Crystal record: EuAu2Al10 (Cmcm)

The starting structure is that of LaRu2Al10 (Cmcm), with La replaced by Eu, and Ru replaced by Au.

Method
VASP relaxed the atoms and the lattice in PBE+U, with PBE PAW potentials (Al, Eu, Au), a 520 eV cutoff, Gaussian smearing of 0.1 eV, U = 6 eV on Eu f and 4×4×3 k-points along the computed cell's own vectors. The spins are collinear and spin–orbit coupling is left out, so no moment has an orbital part. An atom's moment is the part within a sphere round it, so the atoms' moments needn't add up to the cell's. In a test, a search of spin orders like the one below ended with antiparallel spins for three in four known antiferromagnets, and with parallel ones for seven in eight ferromagnets.

Computing times, on virtual CPUs of a shared server
Method | k-points | Work | Runs | Total CPU time
PBE+U (VASP) | 4×4×3 | 1 cell of 26 atoms, relaxed | 4 | 3.3 h
A total includes any relaxation, mostly from another method's geometry, and further runs for band edges, spin states, other properties or references, whose cells and meshes can differ.

The PBE+U formation energy is against the pure elements, each relaxed by the same method, and has no fitted corrections. In a test on known compounds, such values lay typically 0.05 eV per atom from measured enthalpies, and over 0.18 in one case of ten. It doesn't show whether the crystal is stable against other compounds.

Structure
The crystal is orthorhombic, Cmcm (No. 63), with a = 9.409 Å, b = 10.696 Å, c = 9.383 Å. These and the sites are of the conventional cell, and the computed one has 26 atoms.

Element | Site | Position | Spin moment in PBE+U (μB)
Al | 8f | 0, 0.5962, 0.0911 | 0.00
Al | 8e | 0.2197, 0, 0 | 0.00
Al | 8f | 0, 0.1654, 0.1058 | 0.00
Al | 8g | 0.2561, 0.1233, 1/4 | 0.00
Al | 8g | 0.1425, 0.3818, 1/4 | 0.00
Eu | 4c | 0, 0.1234, 3/4 | 6.72
Au | 8d | 1/4, 1/4, 0 | 0.00

Results
Net spin moment of the 26-atom cell: PBE+U gives 14.27 μB
Formation energy: PBE+U gives −0.202 eV/atom
Volume: PBE+U gives 18.16 Å³ per atom

In PBE+U the state given has parallel spins, and no gap or one of under 0.1 eV. Its spins started with sizes of 7 μB on Eu. The crystal was first relaxed from a start with parallel spins, and one other pattern of signs was then tried at that geometry. The first state is the one given. The other had antiparallel spins that cancel, and lay 2 meV per atom of Eu above it. So small a difference leaves the true order open. The relaxation kept the symmetry of the atoms and their starting spins. Any distortions of under 0.02 Å were then averaged out.